Computed properties of NiMo2 (P-3m1)

This crystal was modelled from NiAl2 (P-3m1; itself made from Al by substitution) by replacing Al by Mo.

PBEsol: plane-wave DFT (Quantum ESPRESSO), gave the structure
SevenNet-0: machine-learned potential, relaxed for itself

Computing times, on virtual CPUs of a shared server
Method | k-points | One run
PBEsol (Quantum ESPRESSO) | 15×15×6 | 97 s on 2 CPUs
r2SCAN (VASP) | 15×15×6 | not given
SevenNet-0 | n/a | under 1 s on 1 CPU
One run is the wall time to compute the 3-atom cell from scratch, at fixed geometry with those k-points, plus any analysis of its bands, orbitals and charges, which differs between methods.

A machine-learned potential finds that this structure, once disturbed, distorts and gains at least 235 meV per atom. The properties listed below are for a state with no moment on Ni. The plasma energy is the unscreened one, from the bands' slopes on the Fermi surface, which was sampled on a fine grid of its own, and not on the k-mesh. It is not the plasmon's energy, which is shifted by transitions between bands. Among metals that have been measured, Drude fits to optical data mostly come within 10% of such values for simple and noble metals. They are up to about 40% lower for transition metals and their compounds, and lower still for strongly correlated ones. The mean over directions is a root mean square, and can be far from the value in any one direction: here the values in the basal plane and along c differ by a factor of up to 1.8. The product ρλ of resistivity and mean free path follows from the Fermi surface alone, which was sampled on a fine grid of its own, and not on the k-mesh. It assumes one mean free path λ for all electrons, and gives neither ρ nor λ by itself. The smaller it is, the less resistivity a thin film's or wire's surfaces add. As a guide to real films it is rough: among metals that have been measured, fits to resistivity against thickness match it for some, and are larger for most, at times tenfold. The mean over directions is a harmonic one, and can be far from the value in any one direction: here the values in the basal plane and along c differ by a factor of up to 2.6.

Method | Formation energy (eV/atom) | Volume per atom (Å³) | Drude plasma energy (mean over directions), in eV | Resistivity times mean free path, ρλ (mean over directions), in 10⁻¹⁶ Ω m²
PBEsol | 0.258 | 13.86 | 6.72 | 6.04
SevenNet-0 | 0.007 | 14.43 | n/a | n/a

It has no band gap in PBEsol, and the states at the Fermi level are mainly Mo d and Ni d. The force field EAM disagrees on the volume per atom, giving 15.51 Å³.

At 0 K, PBEsol in the program VASP finds it unstable against strain. In PBEsol it is unstable against its elements.

The crystal is trigonal (P-3m1). Its primitive cell in JSON:
{"lattice_angstrom": [[2.6674, 0.0, 0.0], [-1.3337, 2.31, 0.0], [0.0, 0.0, 6.7489]], "species": ["Mo", "Mo", "Ni"], "fractional": [[0.3333, 0.6667, 0.8164], [0.6667, 0.3333, 0.1836], [0.0, 0.0, 0.5]]}